Crystal record: La2RhPt3Ge4 (P-4m2)

This crystal was built from La2RhPt3Si4 (P-4m2) by replacing Si by Ge.

Method
r2SCAN: meta-GGA DFT (VASP), gave the structure
PBEsol: plane-wave DFT (VASP), relaxed for itself
PET-OMAD-S: machine-learned potential, relaxed for itself

Computing times, on virtual CPUs of a shared Intel Xeon server
Method | k-points | One run
r2SCAN (VASP) | 7×7×3 | not given
r2SCAN (GPAW) | 7×7×3 | 13 min on 8 CPUs
PBEsol (VASP) | 7×7×3 | not given
r2SCAN+rVV10 (VASP) | 7×7×3 | not given
PET-OMAD-S | n/a | under 1 s on 1 CPU
PBEsol+DMFT (w2dynamics) | 8×8×4 | not given
One run is the wall time to compute the 10-atom cell from scratch, at fixed geometry with those k-points, plus any analysis of its bands, orbitals and charges, which differs between methods. DMFT's k-points and times are for primitive cells, which can have fewer atoms, and one run covers its bands and all the iterations of its loop.

The density of states is a broadened average over interpolated bands, and can be 20% or more from the value at the Fermi level itself.

Structure
The crystal is tetragonal, P-4m2 (No. 115), with a = 4.353 Å, c = 10.133 Å. Its sites are Ge 1c (1/2, 1/2, 1/2), 1d (0, 0, 1/2), 2g (1/2, 0, 0.1271); Rh 1a (0, 0, 0); La 2g (0, 1/2, 0.2555); Pt 1b (1/2, 1/2, 0), 2g (1/2, 0, 0.3744).

Properties
Formation energy (eV/atom): r2SCAN gives −1.040, PBEsol gives −0.985, PET-OMAD-S gives −0.977
Volume per atom (Å³): r2SCAN gives 19.20, PBEsol gives 18.79, PET-OMAD-S gives 18.79
Bulk modulus (GPa): PET-OMAD-S gives 134
Density of states at E_F (states/eV per atom): r2SCAN gives 0.55, PBEsol gives 0.60

It has no band gap in r2SCAN. With 10×10×4 k-points in place of 7×7×3, r2SCAN gives a density of states at E_F of 0.62 states/eV per atom. Dynamical mean-field theory (PBEsol+DMFT in w2dynamics; U = 4.5 eV and J = 0.67 eV on Rh d; no 4f states) describes the paramagnet at 600 K. Such results depend on U and J. The paramagnet is a Fermi liquid. It has a mass enhancement of 1.1 and no large unscreened d moment.

Stability
At 0 K, PET-OMAD-S finds no imaginary vibration in a supercell of 40 atoms.